Relaxed structures: HfTa2C3

One point defect at a time was put into HfTa2C3: Ta-on-Hf antisite; Hf-on-Ta antisite. The perfect cell has 30 atoms. Its lattice was held, and the atoms relaxed.

A neutral Ta-on-Hf antisite in HfTa2C3 (I4/mmm), 30-atom cell, relaxed in r2SCAN (VASP):
{"group": "I4/m", "cell": {"a": 7.146, "c": 13.534}, "sites": [["C", "2b", 0, 0, 0.5], ["C", "4e", 0, 0, 0.1667], ["C", "8h", 0.0995, 0.7039, 0], ["C", "16i", 0.1001, 0.6995, 0.3312], ["Hf", "8h", 0.0987, 0.6994, 0.5], ["Ta", "2a", 0, 0, 0], ["Ta", "4e", 0, 0, 0.3327], ["Ta", "16i", 0.0994, 0.7008, 0.1664]]}

A neutral Ta-on-Hf antisite in HfTa2C3 (I4/mmm), 30-atom cell, relaxed in PBEsol (VASP):
{"group": "I4/m", "cell": {"a": 7.105, "c": 13.461}, "sites": [["C", "2b", 0, 0, 0.5], ["C", "4e", 0, 0, 0.1666], ["C", "8h", 0.0995, 0.704, 0], ["C", "16i", 0.1001, 0.6995, 0.3312], ["Hf", "8h", 0.0987, 0.6993, 0.5], ["Ta", "2a", 0, 0, 0], ["Ta", "4e", 0, 0, 0.3328], ["Ta", "16i", 0.0999, 0.7005, 0.1662]]}

A neutral Hf-on-Ta antisite in HfTa2C3 (I4/mmm), 30-atom cell, relaxed in r2SCAN (VASP):
{"group": "I4", "cell": {"a": 7.146, "c": 13.534}, "sites": [["C", "2a", 0, 0, 0.0312], ["C", "2a", 0, 0, 0.367], ["C", "2a", 0, 0, 0.7026], ["C", "8c", 0.0998, 0.7004, 0.8688], ["C", "8c", 0.0999, 0.7003, 0.2002], ["C", "8c", 0.1001, 0.6959, 0.5309], ["Hf", "2a", 0, 0, 0.1989], ["Hf", "2a", 0, 0, 0.5335], ["Hf", "8c", 0.0997, 0.6997, 0.7004], ["Ta", "2a", 0, 0, 0.8677], ["Ta", "8c", 0.1002, 0.6997, 0.3659], ["Ta", "8c", 0.1014, 0.7005, 0.0336]]}

A neutral Hf-on-Ta antisite in HfTa2C3 (I4/mmm), 30-atom cell, relaxed in PBEsol (VASP):
{"group": "I4", "cell": {"a": 7.105, "c": 13.461}, "sites": [["C", "2a", 0, 0, 0.3027], ["C", "2a", 0, 0, 0.6314], ["C", "2a", 0, 0, 0.9668], ["C", "8c", 0.0999, 0.7003, 0.4687], ["C", "8c", 0.0999, 0.7004, 0.8001], ["C", "8c", 0.1002, 0.6958, 0.131], ["Hf", "2a", 0, 0, 0.1335], ["Hf", "2a", 0, 0, 0.7989], ["Hf", "8c", 0.0997, 0.6997, 0.3004], ["Ta", "2a", 0, 0, 0.4676], ["Ta", "8c", 0.1001, 0.6997, 0.966], ["Ta", "8c", 0.1015, 0.7006, 0.6336]]}
